Computed properties of Sb2AlP2As (I-4m2)

This crystal was built from In2AlP2As (I-4m2; itself made from InP by substitution) by replacing In by Sb.

Method
We optimised the atoms and lattice with plane-wave PBEsol in VASP, keeping the symmetry. For comparison we relaxed it with the machine-learned potential MACE-MPA-0.

Computing times, on virtual CPUs of a shared server
Method | k-points | One run
PBEsol (VASP) | 8×8×8 | 81 s on 1 CPU
r2SCAN (VASP) | 8×8×8 | 4.6 min on 1 CPU
MACE-MPA-0 | n/a | under 1 s on 1 CPU
One run is the wall time to compute the 6-atom cell from scratch, at fixed geometry with those k-points, plus any analysis of its bands, orbitals and charges, which differs between methods.

The cell's proportions changed by 26% as it relaxed. A machine-learned potential finds that this structure, once disturbed, distorts and gains at least 106 meV per atom. The density of states is a broadened average over interpolated bands, and can be 20% or more from the value at the Fermi level itself. The formation energy's elemental references include orthorhombic P.

Structure
The crystal is tetragonal, I-4m2 (No. 119), with a = 3.868 Å, c = 20.611 Å. Its sites are Al 2b (0, 0, 1/2); P 4f (0, 1/2, 0.0654); As 2d (1/2, 0, 1/4); Sb 4e (0, 0, 0.1521).

Properties
Method | Formation energy (eV/atom) | Volume per atom (Å³) | Density of states at E_F (states/eV per atom) | Highest phonon at Γ (cm⁻¹)
PBEsol | 0.096 | 25.69 | 0.25 | n/a
MACE-MPA-0 | 0.013 | 27.08 | n/a | 355

It has no band gap in PBEsol.

Stability
At 0 K, local-orbital PBE in the program SIESTA finds a vibration that is very soft or unstable. In PBEsol it is unstable against its elements.